Relaxed structures: SrPdP

A uniaxial stress strained SrPdP along [100]. Positive strain is tensile. Indices refer to the conventional cell of the ordered crystal (I41md). The atoms and the rest of the lattice relaxed, so that the only stress is the imposed one.

SrPdP (I41md), relaxed in LDA (VASP):
{"group": "I4_1md", "cell": {"a": 4.168, "c": 14.192}, "sites": [["P", "4a", 0, 0, 0.1671], ["Pd", "4a", 0, 0, 0.3345], ["Sr", "4a", 0, 0, 0.7499]]}

SrPdP (I41md), relaxed in SG4 (VASP):
{"group": "I4_1md", "cell": {"a": 4.203, "c": 14.28}, "sites": [["P", "4a", 0, 0, 0.1671], ["Pd", "4a", 0, 0, 0.3344], ["Sr", "4a", 0, 0, 0.75]]}

SrPdP (I41md), relaxed in MS2 (VASP):
{"group": "I4_1md", "cell": {"a": 4.239, "c": 14.434}, "sites": [["P", "4a", 0, 0, 0.1671], ["Pd", "4a", 0, 0, 0.3343], ["Sr", "4a", 0, 0, 0.7501]]}

SrPdP (I41md), relaxed in HSE12 (our DFT code):
{"group": "I4_1md", "cell": {"a": 4.227, "c": 14.467}, "sites": [["P", "4a", 0, 0, 0.1677], ["Pd", "4a", 0, 0, 0.334], ["Sr", "4a", 0, 0, 0.7498]]}

SrPdP (I41md), -0.5% uniaxial strain along [100], relaxed in r2SCAN (our DFT code):
{"group": "Imm2", "cell": {"a": 4.226, "b": 4.252, "c": 14.447}, "sites": [["P", "2a", 0, 0, 0.4171], ["P", "2b", 0, 0.5, 0.1672], ["Pd", "2a", 0, 0, 0.5842], ["Pd", "2b", 0, 0.5, 0.3344], ["Sr", "2a", 0, 0, 0], ["Sr", "2b", 0, 0.5, 0.75]]}

SrPdP (I41md), -0.5% uniaxial strain along [100], relaxed in PBEsol (our DFT code):
{"group": "Imm2", "cell": {"a": 4.182, "b": 4.209, "c": 14.305}, "sites": [["P", "2a", 0, 0, 0.4171], ["P", "2b", 0, 0.5, 0.1673], ["Pd", "2a", 0, 0, 0.5842], ["Pd", "2b", 0, 0.5, 0.3345], ["Sr", "2a", 0, 0, 0], ["Sr", "2b", 0, 0.5, 0.7499]]}

SrPdP (I41md), -0.5% uniaxial strain along [100], relaxed in SG4 (VASP):
{"group": "Imm2", "cell": {"a": 4.183, "b": 4.209, "c": 14.3}, "sites": [["P", "2a", 0, 0, 0.4171], ["P", "2b", 0, 0.5, 0.1673], ["Pd", "2a", 0, 0, 0.5842], ["Pd", "2b", 0, 0.5, 0.3344], ["Sr", "2a", 0, 0, 0], ["Sr", "2b", 0, 0.5, 0.75]]}

SrPdP (I41md), -0.5% uniaxial strain along [100], relaxed in MS2 (VASP):
{"group": "Imm2", "cell": {"a": 4.218, "b": 4.244, "c": 14.455}, "sites": [["P", "2a", 0, 0, 0.4171], ["P", "2b", 0, 0.5, 0.1673], ["Pd", "2a", 0, 0, 0.5841], ["Pd", "2b", 0, 0.5, 0.3344], ["Sr", "2a", 0, 0, 0], ["Sr", "2b", 0, 0.5, 0.75]]}

SrPdP (I41md), -0.5% uniaxial strain along [100], relaxed in HSE06 (our DFT code):
{"group": "Imm2", "cell": {"a": 4.213, "b": 4.24, "c": 14.481}, "sites": [["P", "2a", 0, 0, 0.4177], ["P", "2b", 0, 0.5, 0.1678], ["Pd", "2a", 0, 0, 0.5839], ["Pd", "2b", 0, 0.5, 0.3341], ["Sr", "2a", 0, 0, 0.9998], ["Sr", "2b", 0, 0.5, 0.7498]]}

SrPdP (I41md), -0.5% uniaxial strain along [100], relaxed in HSE12 (our DFT code):
{"group": "Imm2", "cell": {"a": 4.206, "b": 4.233, "c": 14.49}, "sites": [["P", "2a", 0, 0, 0.4178], ["P", "2b", 0, 0.5, 0.1679], ["Pd", "2a", 0, 0, 0.5838], ["Pd", "2b", 0, 0.5, 0.334], ["Sr", "2a", 0, 0, 0.9997], ["Sr", "2b", 0, 0.5, 0.7498]]}

SrPdP (I41md), -0.5% uniaxial strain along [100], relaxed in LDA (SIESTA):
{"group": "Imm2", "cell": {"a": 4.149, "b": 4.175, "c": 14.28}, "sites": [["P", "2a", 0, 0, 0.4173], ["P", "2b", 0, 0.5, 0.1675], ["Pd", "2a", 0, 0, 0.584], ["Pd", "2b", 0, 0.5, 0.3344], ["Sr", "2a", 0, 0, 0.9999], ["Sr", "2b", 0, 0.5, 0.7498]]}

SrPdP (I41md), -1% uniaxial strain along [100], relaxed in r2SCAN (our DFT code):
{"group": "Imm2", "cell": {"a": 4.205, "b": 4.258, "c": 14.469}, "sites": [["P", "2a", 0, 0, 0.4172], ["P", "2b", 0, 0.5, 0.1673], ["Pd", "2a", 0, 0, 0.584], ["Pd", "2b", 0, 0.5, 0.3345], ["Sr", "2a", 0, 0, 0.9999], ["Sr", "2b", 0, 0.5, 0.7501]]}

SrPdP (I41md), -1% uniaxial strain along [100], relaxed in PBEsol (our DFT code):
{"group": "Imm2", "cell": {"a": 4.161, "b": 4.214, "c": 14.328}, "sites": [["P", "2a", 0, 0, 0.4172], ["P", "2b", 0, 0.5, 0.1675], ["Pd", "2a", 0, 0, 0.584], ["Pd", "2b", 0, 0.5, 0.3345], ["Sr", "2a", 0, 0, 0], ["Sr", "2b", 0, 0.5, 0.7499]]}

SrPdP (I41md), -1% uniaxial strain along [100], relaxed in SG4 (VASP):
{"group": "Imm2", "cell": {"a": 4.162, "b": 4.215, "c": 14.322}, "sites": [["P", "2a", 0, 0, 0.4171], ["P", "2b", 0, 0.5, 0.1675], ["Pd", "2a", 0, 0, 0.5839], ["Pd", "2b", 0, 0.5, 0.3345], ["Sr", "2a", 0, 0, 0.0001], ["Sr", "2b", 0, 0.5, 0.7499]]}

SrPdP (I41md), -1% uniaxial strain along [100], relaxed in MS2 (VASP):
{"group": "Imm2", "cell": {"a": 4.197, "b": 4.25, "c": 14.479}, "sites": [["P", "2a", 0, 0, 0.4172], ["P", "2b", 0, 0.5, 0.1675], ["Pd", "2a", 0, 0, 0.5839], ["Pd", "2b", 0, 0.5, 0.3345], ["Sr", "2a", 0, 0, 0], ["Sr", "2b", 0, 0.5, 0.75]]}

SrPdP (I41md), -1% uniaxial strain along [100], relaxed in HSE06 (our DFT code):
{"group": "Imm2", "cell": {"a": 4.192, "b": 4.244, "c": 14.506}, "sites": [["P", "2a", 0, 0, 0.4177], ["P", "2b", 0, 0.5, 0.1679], ["Pd", "2a", 0, 0, 0.5837], ["Pd", "2b", 0, 0.5, 0.3341], ["Sr", "2a", 0, 0, 0.9997], ["Sr", "2b", 0, 0.5, 0.7499]]}

SrPdP (I41md), -1% uniaxial strain along [100], relaxed in HSE12 (our DFT code):
{"group": "Imm2", "cell": {"a": 4.184, "b": 4.237, "c": 14.516}, "sites": [["P", "2a", 0, 0, 0.4178], ["P", "2b", 0, 0.5, 0.168], ["Pd", "2a", 0, 0, 0.5837], ["Pd", "2b", 0, 0.5, 0.334], ["Sr", "2a", 0, 0, 0.9997], ["Sr", "2b", 0, 0.5, 0.7498]]}

SrPdP (I41md), -1% uniaxial strain along [100], relaxed in LDA (SIESTA):
{"group": "Imm2", "cell": {"a": 4.128, "b": 4.181, "c": 14.301}, "sites": [["P", "2a", 0, 0, 0.4173], ["P", "2b", 0, 0.5, 0.1677], ["Pd", "2a", 0, 0, 0.5838], ["Pd", "2b", 0, 0.5, 0.3345], ["Sr", "2a", 0, 0, 0], ["Sr", "2b", 0, 0.5, 0.7498]]}

SrPdP (I41md), -1.5% uniaxial strain along [100], relaxed in r2SCAN (our DFT code):
{"group": "Imm2", "cell": {"a": 4.184, "b": 4.264, "c": 14.491}, "sites": [["P", "2a", 0, 0, 0.4172], ["P", "2b", 0, 0.5, 0.1675], ["Pd", "2a", 0, 0, 0.5838], ["Pd", "2b", 0, 0.5, 0.3345], ["Sr", "2a", 0, 0, 0.9999], ["Sr", "2b", 0, 0.5, 0.7501]]}

SrPdP (I41md), -1.5% uniaxial strain along [100], relaxed in PBEsol (our DFT code):
{"group": "Imm2", "cell": {"a": 4.14, "b": 4.219, "c": 14.35}, "sites": [["P", "2a", 0, 0, 0.4172], ["P", "2b", 0, 0.5, 0.1676], ["Pd", "2a", 0, 0, 0.5837], ["Pd", "2b", 0, 0.5, 0.3346], ["Sr", "2a", 0, 0, 0], ["Sr", "2b", 0, 0.5, 0.7499]]}

SrPdP (I41md), -1.5% uniaxial strain along [100], relaxed in LDA (VASP):
{"group": "Imm2", "cell": {"a": 4.106, "b": 4.185, "c": 14.257}, "sites": [["P", "2a", 0, 0, 0.4171], ["P", "2b", 0, 0.5, 0.1677], ["Pd", "2a", 0, 0, 0.5836], ["Pd", "2b", 0, 0.5, 0.3347], ["Sr", "2a", 0, 0, 0], ["Sr", "2b", 0, 0.5, 0.7498]]}

SrPdP (I41md), -1.5% uniaxial strain along [100], relaxed in SG4 (VASP):
{"group": "Imm2", "cell": {"a": 4.14, "b": 4.22, "c": 14.345}, "sites": [["P", "2a", 0, 0, 0.4171], ["P", "2b", 0, 0.5, 0.1676], ["Pd", "2a", 0, 0, 0.5837], ["Pd", "2b", 0, 0.5, 0.3346], ["Sr", "2a", 0, 0, 0.0001], ["Sr", "2b", 0, 0.5, 0.7499]]}

SrPdP (I41md), -1.5% uniaxial strain along [100], relaxed in MS2 (VASP):
{"group": "Imm2", "cell": {"a": 4.176, "b": 4.255, "c": 14.502}, "sites": [["P", "2a", 0, 0, 0.4172], ["P", "2b", 0, 0.5, 0.1677], ["Pd", "2a", 0, 0, 0.5836], ["Pd", "2b", 0, 0.5, 0.3345], ["Sr", "2a", 0, 0, 0], ["Sr", "2b", 0, 0.5, 0.75]]}

SrPdP (I41md), -1.5% uniaxial strain along [100], relaxed in HSE06 (our DFT code):
{"group": "Imm2", "cell": {"a": 4.171, "b": 4.249, "c": 14.53}, "sites": [["P", "2a", 0, 0, 0.4178], ["P", "2b", 0, 0.5, 0.168], ["Pd", "2a", 0, 0, 0.5836], ["Pd", "2b", 0, 0.5, 0.334], ["Sr", "2a", 0, 0, 0.9997], ["Sr", "2b", 0, 0.5, 0.7499]]}

SrPdP (I41md), -1.5% uniaxial strain along [100], relaxed in HSE12 (our DFT code):
{"group": "Imm2", "cell": {"a": 4.163, "b": 4.241, "c": 14.542}, "sites": [["P", "2a", 0, 0, 0.4179], ["P", "2b", 0, 0.5, 0.1681], ["Pd", "2a", 0, 0, 0.5835], ["Pd", "2b", 0, 0.5, 0.3339], ["Sr", "2a", 0, 0, 0.9996], ["Sr", "2b", 0, 0.5, 0.7499]]}

SrPdP (I41md), -1.5% uniaxial strain along [100], other dimensions held, relaxed in r2SCAN (our DFT code):
{"group": "Imm2", "cell": {"a": 4.184, "b": 4.248, "c": 14.424}, "sites": [["P", "2a", 0, 0, 0.4171], ["P", "2b", 0, 0.5, 0.1674], ["Pd", "2a", 0, 0, 0.5839], ["Pd", "2b", 0, 0.5, 0.3345], ["Sr", "2a", 0, 0, 0], ["Sr", "2b", 0, 0.5, 0.75]]}

SrPdP (I41md), -1.5% uniaxial strain along [100], other dimensions held, relaxed in PBEsol (our DFT code):
{"group": "Imm2", "cell": {"a": 4.14, "b": 4.203, "c": 14.284}, "sites": [["P", "2a", 0, 0, 0.4171], ["P", "2b", 0, 0.5, 0.1675], ["Pd", "2a", 0, 0, 0.5839], ["Pd", "2b", 0, 0.5, 0.3346], ["Sr", "2a", 0, 0, 0], ["Sr", "2b", 0, 0.5, 0.7499]]}

SrPdP (I41md), -1.5% uniaxial strain along [100], other dimensions held, relaxed in SG4 (VASP):
{"group": "Imm2", "cell": {"a": 4.14, "b": 4.204, "c": 14.28}, "sites": [["P", "2a", 0, 0, 0.4171], ["P", "2b", 0, 0.5, 0.1675], ["Pd", "2a", 0, 0, 0.5839], ["Pd", "2b", 0, 0.5, 0.3346], ["Sr", "2a", 0, 0, 0.0001], ["Sr", "2b", 0, 0.5, 0.7499]]}

SrPdP (I41md), -1.5% uniaxial strain along [100], other dimensions held, relaxed in MS2 (VASP):
{"group": "Imm2", "cell": {"a": 4.176, "b": 4.239, "c": 14.433}, "sites": [["P", "2a", 0, 0, 0.4171], ["P", "2b", 0, 0.5, 0.1675], ["Pd", "2a", 0, 0, 0.5838], ["Pd", "2b", 0, 0.5, 0.3345], ["Sr", "2a", 0, 0, 0], ["Sr", "2b", 0, 0.5, 0.75]]}

SrPdP (I41md), -1.5% uniaxial strain along [100], other dimensions held, relaxed in HSE06 (our DFT code):
{"group": "Imm2", "cell": {"a": 4.171, "b": 4.235, "c": 14.461}, "sites": [["P", "2a", 0, 0, 0.4177], ["P", "2b", 0, 0.5, 0.1679], ["Pd", "2a", 0, 0, 0.5837], ["Pd", "2b", 0, 0.5, 0.3341], ["Sr", "2a", 0, 0, 0.9997], ["Sr", "2b", 0, 0.5, 0.7499]]}

SrPdP (I41md), -1.5% uniaxial strain along [100], other dimensions held, relaxed in HSE12 (our DFT code):
{"group": "Imm2", "cell": {"a": 4.163, "b": 4.227, "c": 14.47}, "sites": [["P", "2a", 0, 0, 0.4178], ["P", "2b", 0, 0.5, 0.168], ["Pd", "2a", 0, 0, 0.5837], ["Pd", "2b", 0, 0.5, 0.334], ["Sr", "2a", 0, 0, 0.9997], ["Sr", "2b", 0, 0.5, 0.7499]]}

SrPdP (I41md), -1.5% uniaxial strain along [100], other dimensions held, relaxed in LDA (SIESTA):
{"group": "Imm2", "cell": {"a": 4.107, "b": 4.17, "c": 14.26}, "sites": [["P", "2a", 0, 0, 0.4172], ["P", "2b", 0, 0.5, 0.1678], ["Pd", "2a", 0, 0, 0.5837], ["Pd", "2b", 0, 0.5, 0.3346], ["Sr", "2a", 0, 0, 0], ["Sr", "2b", 0, 0.5, 0.7498]]}
